Computed properties of Li2SrMgP2O8 (P-3)

This crystal was derived from Li2BaMgP2O8 (P-3) by replacing Ba by Sr.

VASP relaxed the cell in PBE, with PBE PAW potentials (Li_sv, O, Mg, P, Sr_sv), a 520 eV cutoff, Gaussian smearing of 0.02 eV. That geometry also served for the hybrid HSE06@PBE (GPAW) and r2SCAN (Quantum ESPRESSO). A copy was also relaxed with the machine-learned potential SevenNet-0.

Computing times, on virtual CPUs of a shared server
Method | k-points | One run
PBE (VASP) | 5×5×3 | not given
r2SCAN (Quantum ESPRESSO) | 5×5×3 | 3.1 min on 4 CPUs
HSE06@PBE (GPAW) | 3×3×2 | not given
SevenNet-0 | n/a | under 1 s on 1 CPU
One run is the wall time to compute the 14-atom cell from scratch, at fixed geometry with those k-points, plus any analysis of its bands, orbitals and charges, which differs between methods.

The formation energy's elemental references include orthorhombic P.

data_Li2SrMgP2O8
_symmetry_space_group_name_H-M 'P-3'
_symmetry_Int_Tables_number 147
_cell_length_a 5.041
_cell_length_b 5.041
_cell_length_c 6.998
_cell_angle_alpha 90
_cell_angle_beta 90
_cell_angle_gamma 120
loop_
_atom_site_label
_atom_site_fract_x
_atom_site_fract_y
_atom_site_fract_z
Li1 0.6667 0.3333 0.241
O1 0.3333 0.6667 0.4789
O2 0.0639 0.3544 0.1872
Mg1 0 0 0
P1 0.3333 0.6667 0.2582
Sr1 0 0 0.5

Property | Method and value
Band gap (eV) | PBE gives 5.71, HSE06@PBE gives 7.52, r2SCAN gives 6.33
Formation energy (eV/atom) | PBE gives −2.652, SevenNet-0 gives −2.666
Volume per atom (Å³) | PBE gives 11.00, SevenNet-0 gives 11.07
Bulk modulus (GPa) | PBE gives 89, SevenNet-0 gives 85
Harmonic-mean electron mass (m_e) | PBE gives 0.487, r2SCAN gives 0.472
Shear modulus (GPa) | PBE gives 53, SevenNet-0 gives 47
Debye temperature from elasticity (K) | PBE gives 586, SevenNet-0 gives 552

In PBE the gap is nearly direct; the valence edge is mainly O p.

At 0 K, PBE finds no imaginary vibration at the zone centre.